Tetragonal Hf4RhAu from first principles

The starting structure is a calculated one from the Alexandria database (agm005934876).

Structure relaxed by r2SCAN in our DFT code. Relaxed separately: the hybrid HSE06 (our DFT code).

Computing times, on virtual CPUs of a shared AMD EPYC server
Method | k-points | One run
r2SCAN (our DFT code) | 11×11×4 | 61 s on 1 CPU
MS0 (VASP) | 11×11×4 | not given
r2SCAN+SOC (our DFT code) | 11×11×4 | 82 s on 2 CPUs
HSE06 (our DFT code) | 9×9×3 | 34 s on 6 CPUs
PBEsol+DMFT (w2dynamics) | 12×12×4 | not given
One run is the wall time to compute the 6-atom cell from scratch, at fixed geometry with those k-points, plus any analysis of its bands, orbitals and charges, which differs between methods. DMFT's k-points and times are for primitive cells, which can have fewer atoms, and one run covers its bands and all the iterations of its loop.

The plasma energy is the unscreened one, from the bands' slopes on the Fermi surface, which was sampled on a fine grid of its own, and not on the k-mesh. It is not the plasmon's energy, which is shifted by transitions between bands. Among metals that have been measured, Drude fits to optical data mostly come within 10% of such values for simple and noble metals. They are up to about 40% lower for transition metals and their compounds, and lower still for strongly correlated ones. The mean over directions is a root mean square, and can be far from the value in any one direction: here the values in the basal plane and along c differ by a factor of up to 1.7. Spin-orbit coupling can matter with Au and Hf: in tests on metals with 5d elements, it lowered the plasma energy by 5% typically and 17% at most. The resistivity is only the part that phonons cause in a perfect, ordered crystal, by the Boltzmann equation with harmonic phonons and no thermal expansion. In tests, half of 74 compounds measured 1.1 to 2 times r2SCAN's value, or 1.2 to 2.1 times PBEsol's, in part from their defects. A quarter measured more, carbides often several times as much, and a few about a third less than was computed. Spin-orbit coupling is left out, and can matter with Au or Hf: in tests with Ta, W, Re, Ir and Pt, leaving it out put the resistivity 4 to 36% low. The mean over directions is the inverse of the mean conductivity, and is near a polycrystal's value. HSE06 tends to make a metal's bands too wide and its moments too large, so a GGA is often nearer to measurement.

Formation energy (eV/atom): r2SCAN gives −0.553, HSE06 gives −0.582
Volume per atom (Å³): r2SCAN gives 19.47, HSE06 gives 19.65
Resistivity from phonons at 300 K (mean over directions), in μΩ cm: r2SCAN gives 24.5
Drude plasma energy (mean over directions), in eV: r2SCAN gives 3.92

It has no band gap in r2SCAN. It has none in HSE06 either. Dynamical mean-field theory (PBEsol+DMFT in w2dynamics; U = 4.5 eV and J = 0.67 eV on Rh d) describes the paramagnet at 600 K. Such results depend on U and J. The paramagnet is a Fermi liquid. It has a mass enhancement of 1.0 and no large unscreened d moment.

At 0 K, r2SCAN finds no imaginary vibration in a supercell of 192 atoms.

The crystal is tetragonal (P4/mmm). Its primitive cell in fractional coordinates:
a, b, c = 3.24, 3.24, 11.128 Å; α, β, γ = 90°, 90°, 90°
Rh 0 0 0
Hf 0 0 0.3313
Hf 0 0 0.6687
Hf 0.5 0.5 0.1485
Hf 0.5 0.5 0.8515
Au 0.5 0.5 0.5